Relaxed structures: Pt3Cu5

One point defect at a time was put into Pt3Cu5: Cu-on-Pt antisite (next to 8 Cu and 4 Pt); Pt vacancy (next to 10 Cu and 2 Pt); Cu-on-Pt antisite (next to 10 Cu and 2 Pt). The perfect cell has 32 atoms. Its lattice was held, and the atoms relaxed.

A neutral Cu-on-Pt antisite (next to 8 Cu and 4 Pt) in Pt3Cu5 (Cmmm), 32-atom cell, relaxed in r2SCAN:
{"group": "Fmmm", "cell": {"a": 7.598, "b": 14.449, "c": 15.185}, "sites": [["Cu", "4a", 0, 0, 0], ["Cu", "8h", 0, 0.2497, 0.5], ["Cu", "8i", 0, 0, 0.2506], ["Cu", "16k", 0.25, 0.1245, 0.25], ["Cu", "16m", 0, 0.1243, 0.3751], ["Cu", "16m", 0, 0.1247, 0.1233], ["Cu", "16o", 0.245, 0.1235, 0], ["Pt", "4b", 0, 0, 0.5], ["Pt", "8c", 0, 0.25, 0.25], ["Pt", "16j", 0.25, 0.25, 0.1197], ["Pt", "16n", 0.2443, 0, 0.1274]]}

A neutral Cu-on-Pt antisite (next to 8 Cu and 4 Pt) in Pt3Cu5 (Cmmm), 32-atom cell, relaxed in PBEsol:
{"group": "Fmmm", "cell": {"a": 7.559, "b": 14.385, "c": 15.102}, "sites": [["Cu", "4a", 0, 0, 0], ["Cu", "8h", 0, 0.2494, 0.5], ["Cu", "8i", 0, 0, 0.2507], ["Cu", "16k", 0.25, 0.1243, 0.25], ["Cu", "16m", 0, 0.1244, 0.3751], ["Cu", "16m", 0, 0.1246, 0.1234], ["Cu", "16o", 0.2452, 0.1238, 0], ["Pt", "4b", 0, 0, 0.5], ["Pt", "8c", 0, 0.25, 0.25], ["Pt", "16j", 0.25, 0.25, 0.1202], ["Pt", "16n", 0.2445, 0, 0.1271]]}

A neutral Pt vacancy (next to 10 Cu and 2 Pt) in Pt3Cu5 (Cmmm), 32-atom cell, relaxed in r2SCAN:
{"group": "Fmm2", "cell": {"a": 7.598, "b": 14.449, "c": 15.185}, "sites": [["Cu", "8b", 0.25, 0.25, 0.2505], ["Cu", "8c", 0, 0.1223, 0.496], ["Cu", "8c", 0, 0.1233, 0.2511], ["Cu", "8c", 0, 0.1238, 0.7502], ["Cu", "8c", 0, 0.1247, 0.9997], ["Cu", "8d", 0.2475, 0, 0.4989], ["Cu", "16e", 0.2453, 0.1227, 0.3757], ["Cu", "16e", 0.2498, 0.1246, 0.6251], ["Pt", "4a", 0, 0, 0.1215], ["Pt", "4a", 0, 0, 0.6184], ["Pt", "4a", 0, 0, 0.8798], ["Pt", "8b", 0.25, 0.25, 0.4995], ["Pt", "8c", 0, 0.2487, 0.3698], ["Pt", "8c", 0, 0.2496, 0.63], ["Pt", "8d", 0.2445, 0, 0.253]]}

A neutral Pt vacancy (next to 10 Cu and 2 Pt) in Pt3Cu5 (Cmmm), 32-atom cell, relaxed in PBEsol:
{"group": "Fmm2", "cell": {"a": 7.559, "b": 14.385, "c": 15.102}, "sites": [["Cu", "8b", 0.25, 0.25, 0.2496], ["Cu", "8c", 0, 0.122, 0.0039], ["Cu", "8c", 0, 0.1237, 0.2486], ["Cu", "8c", 0, 0.1241, 0.7499], ["Cu", "8c", 0, 0.1244, 0.5003], ["Cu", "8d", 0.2476, 0, 0.001], ["Cu", "16e", 0.2446, 0.1226, 0.1244], ["Cu", "16e", 0.2498, 0.1246, 0.8749], ["Pt", "4a", 0, 0, 0.378], ["Pt", "4a", 0, 0, 0.6208], ["Pt", "4a", 0, 0, 0.8808], ["Pt", "8b", 0.25, 0.25, 0.0006], ["Pt", "8c", 0, 0.2494, 0.1298], ["Pt", "8c", 0, 0.2497, 0.8706], ["Pt", "8d", 0.2447, 0, 0.2472]]}

A neutral Cu-on-Pt antisite (next to 10 Cu and 2 Pt) in Pt3Cu5 (Cmmm), 32-atom cell, relaxed in r2SCAN:
{"group": "Fmm2", "cell": {"a": 7.598, "b": 14.449, "c": 15.185}, "sites": [["Cu", "4a", 0, 0, 0.3775], ["Cu", "8b", 0.25, 0.25, 0.2503], ["Cu", "8c", 0, 0.1231, 0.4971], ["Cu", "8c", 0, 0.1237, 0.7502], ["Cu", "8c", 0, 0.1246, 0.2505], ["Cu", "8c", 0, 0.1251, 0.0001], ["Cu", "8d", 0.2466, 0, 0.4985], ["Cu", "16e", 0.2465, 0.1237, 0.3758], ["Cu", "16e", 0.2498, 0.1246, 0.1253], ["Pt", "4a", 0, 0, 0.1203], ["Pt", "4a", 0, 0, 0.6193], ["Pt", "4a", 0, 0, 0.8802], ["Pt", "8b", 0.25, 0.25, 0], ["Pt", "8c", 0, 0.2492, 0.63], ["Pt", "8c", 0, 0.2499, 0.37], ["Pt", "8d", 0.2455, 0, 0.2524]]}

A neutral Cu-on-Pt antisite (next to 10 Cu and 2 Pt) in Pt3Cu5 (Cmmm), 32-atom cell, relaxed in PBEsol:
{"group": "Fmm2", "cell": {"a": 7.559, "b": 14.385, "c": 15.102}, "sites": [["Cu", "4a", 0, 0, 0.1227], ["Cu", "8b", 0.25, 0.25, 0.2497], ["Cu", "8c", 0, 0.123, 0.0027], ["Cu", "8c", 0, 0.1241, 0.7499], ["Cu", "8c", 0, 0.1248, 0.4999], ["Cu", "8c", 0, 0.1248, 0.2493], ["Cu", "8d", 0.2468, 0, 0.0013], ["Cu", "16e", 0.2464, 0.1237, 0.1243], ["Cu", "16e", 0.2498, 0.1246, 0.3748], ["Pt", "4a", 0, 0, 0.3791], ["Pt", "4a", 0, 0, 0.6204], ["Pt", "4a", 0, 0, 0.88], ["Pt", "8b", 0.25, 0.25, 0], ["Pt", "8c", 0, 0.2493, 0.8705], ["Pt", "8c", 0, 0.2498, 0.6295], ["Pt", "8d", 0.2458, 0, 0.2478]]}
